Sc4RuAg2Ga (R-3m)

This crystal was modelled from Sc4RuCu2Ga (R-3m) by replacing Cu by Ag.

r2SCAN: meta-GGA DFT (VASP), gave the structure
PBEsol: plane-wave DFT (Quantum ESPRESSO), relaxed for itself
SevenNet-0: machine-learned potential, relaxed for itself

Computing times, on virtual CPUs of a shared Intel Xeon server
Method | k-points | One run
r2SCAN (VASP) | 10×10×10 | not given
r2SCAN (GPAW) | 10×10×10 | 30 min on 8 CPUs
PBEsol (Quantum ESPRESSO) | 10×10×10 | not given
SevenNet-0 | n/a | under 1 s on 1 CPU
PBEsol+DMFT (w2dynamics) | 8×8×8 | not given
One run is the wall time to compute the 8-atom cell from scratch, at fixed geometry with those k-points, plus any analysis of its bands, orbitals and charges, which differs between methods. DMFT's k-points and times are for primitive cells, which can have fewer atoms, and one run covers its bands and all the iterations of its loop.

The density of states is a broadened average over interpolated bands, and can be 20% or more from the value at the Fermi level itself. The k-mesh alone can make changes of about 3% in the density of states, so its trend here is hardly resolved.

Formation energy (eV/atom): r2SCAN gives −0.496, PBEsol gives −0.480, SevenNet-0 gives −0.492
Volume per atom (Å³): r2SCAN gives 18.72, PBEsol gives 18.14, SevenNet-0 gives 19.09
Bulk modulus (GPa): SevenNet-0 gives 79
Density of states within 0.4 eV of E_F (states/eV per atom): r2SCAN gives 0.58, PBEsol gives 0.63

It has no band gap in r2SCAN. Dynamical mean-field theory (PBEsol+DMFT in w2dynamics; U = 4.7 eV and J = 0.62 eV on Ru d) describes the paramagnet at 600 K. Such results depend on U and J. The paramagnet is a Fermi liquid. It has a mass enhancement of 1.0 and no large unscreened d moment.

At 0 K, SevenNet-0 finds it unstable, with imaginary vibration at the zone centre (down to 28i cm⁻¹).

The crystal is trigonal (R-3m). Its primitive cell in extended XYZ format, in Å:
8
Lattice="-4.7297 0 0 2.3648 -4.096 0 2.3648 1.3653 7.7317" pbc="T T T"
Sc 0 0 2.769
Sc 0 -2.731 4.962
Sc -2.365 -1.365 0.869
Sc 2.365 -1.365 6.863
Ag 0 0 5.744
Ag 0 -2.731 1.987
Ga 2.365 -1.365 3.866
Ru 0 0 0